ThAu2Ge2 (P4/nmm)

ThAu2Ge2 was modelled from ThPt2Ge2 (P4/nmm) by replacing Pt by Au.

How was it computed?
Our DFT code relaxed the cell in r2SCAN, with our DFT code's soft PAW datasets, plane waves to 500 eV, Gaussian smearing of 0.1 eV. A copy was also relaxed with PBEsol (our DFT code) and the machine-learned potential SevenNet-0.

Computing times, on virtual CPUs of a shared Intel Xeon (Granite Rapids) server
Method | k-points | One run
r2SCAN (our DFT code) | 7×7×3 | 88 s on 1 CPU
r2SCAN (VASP) | 7×7×3 | not given
PBEsol (our DFT code) | 7×7×3 | 62 s on 1 CPU
r2SCAN+SOC (our DFT code) | 7×7×3 | 2.6 min on 6 CPUs
SevenNet-0 | n/a | under 1 s on 1 CPU
One run is the wall time to compute the 10-atom cell from scratch, at fixed geometry with those k-points, plus any analysis of its bands, orbitals and charges, which differs between methods.

A machine-learned potential finds that this structure, once disturbed, distorts and gains at least 10 meV per atom. The density of states is a broadened average over interpolated bands, and can be 20% or more from the value at the Fermi level itself.

Where are the atoms?
{"space_group": "P4/nmm (No. 129, origin choice 1)", "abc_angstrom": [4.482, 4.482, 10.256], "angles": [90, 90, 90], "sites": [["Ge", "2b", 0, 0, 0.5], ["Ge", "2c", 0.5, 0, 0.1308], ["Au", "2a", 0, 0, 0], ["Au", "2c", 0.5, 0, 0.3706], ["Th", "2c", 0, 0.5, 0.2456]]}

What does the calculation predict?
Property | Method and value
Formation energy (eV/atom) | r2SCAN gives −0.483, PBEsol gives −0.519, SevenNet-0 gives −0.478
Volume per atom (Å³) | r2SCAN gives 20.60, PBEsol gives 20.12, SevenNet-0 gives 21.05
Density of states at E_F (states/eV per atom) | r2SCAN gives 0.29, PBEsol gives 0.33

It has no band gap in r2SCAN. With 9×9×4 k-points in place of 7×7×3, r2SCAN gives a density of states at E_F of 0.33 states/eV per atom.

What is known of its stability?
At 0 K, SevenNet-0 finds almost no stiffness against one strain.